Crystal record: Ta2MoSi6 (I4/mmm)

This crystal was built from W2MoSi6 (I4/mmm; itself made from WSi2 by substitution) by replacing W by Ta.

How was it computed?
r2SCAN: meta-GGA DFT (VASP), gave the structure
PBEsol: plane-wave DFT (VASP), relaxed for itself
MACE-MPA-0: machine-learned potential, relaxed for itself

Computing times, on virtual CPUs of a shared Intel Xeon server
Method | k-points | One run
r2SCAN (VASP) | 9×9×9 | 5 min on 1 CPU
PBEsol (VASP) | 9×9×9 | 2 min on 1 CPU
SCAN (VASP) | 9×9×9 | 6.5 min on 1 CPU
MACE-MPA-0 | n/a | under 1 s on 1 CPU
One run is the wall time to compute the 9-atom cell from scratch, at fixed geometry with those k-points, plus any analysis of its bands, orbitals and charges, which differs between methods.

The density of states is a broadened average over interpolated bands, and can be 20% or more from the value at the Fermi level itself.

Where are the atoms?
The crystal is tetragonal (I4/mmm). Its primitive cell in extended XYZ format, in Å:
9
Lattice="0 -3.2461 0 -3.2461 0 0 1.623 -1.623 -12.0697" pbc="T T T"
Si -1.623 -1.623 -9.439
Si -1.623 -1.623 -6.696
Si 0 -3.246 -5.374
Si 0 -3.246 -2.63
Si -1.623 -1.623 -1.295
Si 0 -3.246 -10.775
Mo 0 0 0
Ta 0 -3.246 -8.074
Ta -1.623 -1.623 -3.996

What does the calculation predict?
Property | r2SCAN | PBEsol | MACE-MPA-0
Formation energy (eV/atom) | −0.392 | −0.535 | −0.445
Volume per atom (Å³) | 14.13 | 14.03 | 14.12
Bulk modulus (GPa) | n/a | n/a | 210
Density of states at E_F (states/eV per atom) | 0.21 | 0.22 | n/a

It has no band gap in r2SCAN, and the states at the Fermi level are mainly Ta d and Mo d.

What is known of its stability?
At 0 K, MACE-MPA-0 finds no imaginary vibration in a supercell of 36 atoms.